Relaxed structures: La5As4S

Films of La5As4S with (110) faces were cut to different thicknesses. Each has the bulk's composition, and bare surfaces. Indices refer to the conventional cell of the ordered crystal (I4/mmm). On the cubic axes of the simpler crystal in which S and As aren't told apart, (110) is of the type {100}. The in-plane lattice was held at the bulk's, and all atoms relaxed.

La5As4S (I4/mmm), relaxed in PBEsol:
{"group": "I4/mmm", "cell": {"a": 4.282, "c": 30.261}, "sites": [["As", "4e", 0, 0, 0.0981], ["As", "4e", 0, 0, 0.3009], ["La", "2a", 0, 0, 0], ["La", "4e", 0, 0, 0.2001], ["La", "4e", 0, 0, 0.4005], ["S", "2b", 0, 0, 0.5]]}

La5As4S (I4/mmm), relaxed in r2SCAN+D4:
{"group": "I4/mmm", "cell": {"a": 4.331, "c": 30.605}, "sites": [["As", "4e", 0, 0, 0.0978], ["As", "4e", 0, 0, 0.3009], ["La", "2a", 0, 0, 0], ["La", "4e", 0, 0, 0.2001], ["La", "4e", 0, 0, 0.4002], ["S", "2b", 0, 0, 0.5]]}

The (110) surface of La5As4S (I4/mmm), 6.1 Å film, relaxed in r2SCAN:
20
Lattice="15.6513 -0.0001 0 -1.2052 6.023 0 0 0 16.0271" pbc="T T F"
S 0 0 6.54
As 5.994 1.199 6.484
As 12.094 2.42 6.46
As 2.352 3.603 6.46
As 8.452 4.823 6.484
La 3.012 0.603 6.582
La 9.027 1.806 6.556
La -0.603 3.011 6.632
La 5.419 4.217 6.556
La 11.434 5.42 6.582
La 0 0 9.395
La 12.037 2.409 9.445
La 2.409 3.614 9.445
La 6.022 1.205 9.471
As 9.055 1.812 9.543
S -0.603 3.011 9.487
As 5.392 4.211 9.543
La 8.424 4.818 9.471
As 2.954 0.591 9.567
As 11.492 5.432 9.567

The (110) surface of La5As4S (I4/mmm), 6.1 Å film, relaxed in PBEsol:
20
Lattice="15.4307 0 0 -1.1882 5.9379 0 0 0 16.0271" pbc="T T F"
As 5.908 1.182 6.509
As 11.916 2.385 6.485
As 2.326 3.553 6.485
As 8.335 4.756 6.509
S 0 0 6.55
La 2.957 0.592 6.59
La 8.9 1.781 6.565
La 5.343 4.157 6.565
La 11.286 5.346 6.59
La -0.594 2.969 6.653
La 0 0 9.374
La 11.88 2.377 9.437
La 2.363 3.561 9.437
As 2.92 0.584 9.542
La 5.937 1.188 9.462
As 8.929 1.787 9.518
S -0.594 2.969 9.477
As 5.314 4.151 9.518
La 8.306 4.75 9.462
As 11.322 5.353 9.542

The (110) surface of La5As4S (I4/mmm), 6.1 Å film, relaxed in r2SCAN+D4:
20
Lattice="15.6056 -0.0008 0 -1.202 6.0067 0 0 0 16.0271" pbc="T T F"
S 0 0 6.541
As 5.976 1.196 6.486
As 12.058 2.413 6.461
As 2.345 3.593 6.461
As 8.427 4.81 6.486
La 3.002 0.601 6.581
La 9 1.801 6.554
La -0.601 3.003 6.631
La 5.404 4.205 6.554
La 11.401 5.405 6.581
La 0 0 9.396
La 12.002 2.402 9.446
La 2.401 3.604 9.446
La 6.005 1.202 9.473
As 9.028 1.807 9.541
S -0.601 3.003 9.486
As 5.375 4.199 9.541
La 8.399 4.804 9.473
As 2.946 0.59 9.566
As 11.457 5.416 9.566

The (110) surface of La5As4S (I4/mmm), 9.1 Å film, relaxed in r2SCAN:
30
Lattice="15.6513 -0.0001 0 -1.2052 6.023 0 0 0 19.0541" pbc="T T F"
As 5.988 1.198 6.43
As 12.104 2.422 6.423
As 2.343 3.601 6.423
As 8.458 4.825 6.43
S 0 0 6.543
La 9.028 1.807 6.523
La 5.418 4.216 6.523
La 3 0.6 6.551
La 11.446 5.422 6.551
La -0.603 3.011 6.662
La 0 0 9.527
As 2.968 0.594 9.527
La 6.025 1.206 9.527
As 9.047 1.81 9.527
La 12.034 2.408 9.527
S -0.603 3.011 9.527
La 2.412 3.615 9.527
As 5.399 4.212 9.527
La 8.421 4.817 9.527
As 11.478 5.429 9.527
La -0.603 3.011 12.392
S 0 0 12.511
La 3 0.6 12.503
La 9.028 1.807 12.531
La 5.418 4.216 12.531
La 11.446 5.422 12.503
As 5.988 1.198 12.624
As 12.104 2.422 12.631
As 2.343 3.601 12.631
As 8.458 4.825 12.624

The (110) surface of La5As4S (I4/mmm), 9.1 Å film, relaxed in PBEsol:
30
Lattice="15.4307 0 0 -1.1882 5.9379 0 0 0 19.0541" pbc="T T F"
As 5.901 1.181 6.477
As 11.923 2.386 6.469
As 2.32 3.552 6.469
As 8.341 4.757 6.477
S 0 0 6.576
La 2.94 0.588 6.585
La 8.902 1.781 6.559
La 5.34 4.156 6.559
La 11.303 5.35 6.585
La -0.594 2.969 6.704
La 0 0 9.527
As 2.93 0.586 9.527
La 5.939 1.189 9.527
As 8.92 1.785 9.527
La 11.873 2.376 9.527
S -0.594 2.969 9.527
La 2.37 3.562 9.527
As 5.322 4.153 9.527
La 8.303 4.749 9.527
As 11.313 5.352 9.527
La -0.594 2.969 12.351
S 0 0 12.478
La 2.94 0.588 12.469
La 8.902 1.781 12.495
La 5.34 4.156 12.495
La 11.303 5.35 12.469
As 5.901 1.181 12.577
As 11.923 2.386 12.585
As 2.32 3.552 12.585
As 8.341 4.757 12.577

The (110) surface of La5As4S (I4/mmm), 9.1 Å film, relaxed in r2SCAN+D4:
30
Lattice="15.6056 -0.0008 0 -1.202 6.0067 0 0 0 19.0541" pbc="T T F"
As 5.971 1.195 6.436
As 12.067 2.415 6.428
As 2.337 3.591 6.428
As 8.433 4.811 6.436
S 0 0 6.547
La 9.002 1.801 6.525
La 5.401 4.204 6.525
La 2.989 0.598 6.553
La 11.414 5.408 6.553
La -0.601 3.003 6.665
La 0 0 9.527
As 2.96 0.592 9.527
La 6.007 1.202 9.527
As 9.021 1.805 9.527
La 12.001 2.401 9.527
S -0.601 3.003 9.527
La 2.403 3.604 9.527
As 5.383 4.201 9.527
La 8.397 4.804 9.527
As 11.444 5.414 9.527
La -0.601 3.003 12.389
S 0 0 12.507
La 2.989 0.598 12.501
La 9.002 1.801 12.529
La 5.401 4.204 12.529
La 11.414 5.408 12.501
As 5.971 1.195 12.619
As 12.067 2.415 12.626
As 2.337 3.591 12.626
As 8.433 4.811 12.619

The (110) surface of La5As4S (I4/mmm), 12.1 Å film, relaxed in r2SCAN:
40
Lattice="15.6513 -0.0001 0 -1.2052 6.023 0 0 0 22.0812" pbc="T T F"
As 5.987 1.198 6.388
As 12.116 2.424 6.398
As 2.331 3.598 6.398
As 8.459 4.825 6.388
La 3.007 0.602 6.533
La 9.027 1.806 6.495
La 5.419 4.217 6.495
La 11.439 5.421 6.533
S 0 0 6.58
La -0.603 3.011 6.667
As 2.965 0.593 9.494
La 6.025 1.206 9.496
As 9.048 1.811 9.484
La 12.033 2.408 9.513
S -0.603 3.011 9.523
La 2.414 3.615 9.513
As 5.398 4.212 9.484
La 8.421 4.817 9.496
As 11.481 5.429 9.494
La 0 0 9.565
La -0.603 3.011 12.516
S 0 0 12.558
La 3.016 0.604 12.569
As 6.001 1.201 12.597
La 9.024 1.806 12.585
As 12.083 2.418 12.587
As 2.363 3.605 12.587
La 5.423 4.217 12.585
As 8.445 4.822 12.597
La 11.43 5.419 12.569
La 0 0 15.414
La 12.042 2.41 15.548
S -0.603 3.011 15.501
La 2.404 3.613 15.548
La 6.022 1.205 15.587
La 8.424 4.818 15.587
As 2.933 0.587 15.683
As 9.061 1.813 15.693
As 5.385 4.21 15.693
As 11.513 5.436 15.683

The (110) surface of La5As4S (I4/mmm), 12.1 Å film, relaxed in PBEsol:
40
Lattice="15.4307 0 0 -1.1882 5.9379 0 0 0 22.0812" pbc="T T F"
As 5.901 1.181 6.451
As 11.934 2.388 6.461
As 2.309 3.55 6.461
As 8.341 4.757 6.451
S 0 0 6.635
La 2.947 0.59 6.587
La 8.901 1.781 6.552
La 5.341 4.157 6.552
La 11.295 5.348 6.587
La -0.594 2.969 6.733
As 2.928 0.586 9.515
La 5.94 1.189 9.518
As 8.921 1.785 9.509
La 11.873 2.376 9.535
S -0.594 2.969 9.549
La 2.369 3.562 9.535
As 5.321 4.153 9.509
La 8.303 4.749 9.518
As 11.314 5.352 9.515
La 0 0 9.587
S 0 0 12.532
La 2.963 0.593 12.546
La -0.594 2.969 12.494
La 11.279 5.345 12.546
As 5.915 1.184 12.572
La 8.897 1.78 12.563
As 11.908 2.383 12.566
As 2.334 3.555 12.566
La 5.345 4.157 12.563
As 8.327 4.754 12.572
La 0 0 15.349
S -0.594 2.969 15.447
La 5.935 1.188 15.53
La 11.889 2.379 15.494
La 2.353 3.559 15.494
La 8.307 4.75 15.53
As 2.903 0.581 15.62
As 8.935 1.788 15.63
As 5.307 4.15 15.63
As 11.34 5.357 15.62

The (110) surface of La5As4S (I4/mmm), 12.1 Å film, relaxed in r2SCAN+D4:
40
Lattice="15.6056 -0.0008 0 -1.202 6.0067 0 0 0 22.0812" pbc="T T F"
As 5.97 1.195 6.398
As 12.079 2.417 6.406
As 2.325 3.589 6.406
As 8.434 4.811 6.398
La 2.996 0.599 6.539
La 9.001 1.801 6.501
La 5.403 4.205 6.501
La 11.408 5.406 6.539
S 0 0 6.588
La -0.601 3.003 6.675
As 2.957 0.592 9.498
La 6.007 1.202 9.5
As 9.021 1.805 9.488
La 11.999 2.401 9.517
S -0.601 3.003 9.528
La 2.404 3.605 9.517
As 5.382 4.201 9.488
La 8.396 4.804 9.5
As 11.446 5.414 9.498
La 0 0 9.57
La -0.601 3.003 12.511
S 0 0 12.553
La 3.005 0.601 12.564
As 5.983 1.197 12.593
La 8.997 1.8 12.581
As 12.047 2.411 12.583
As 2.356 3.595 12.583
La 5.406 4.205 12.581
As 8.42 4.809 12.593
La 11.398 5.404 12.564
La 0 0 15.407
La 12.009 2.403 15.542
S -0.601 3.003 15.493
La 2.395 3.603 15.542
La 6.004 1.201 15.581
La 8.4 4.804 15.581
As 2.926 0.585 15.675
As 9.035 1.808 15.683
As 5.369 4.198 15.683
As 11.478 5.42 15.675
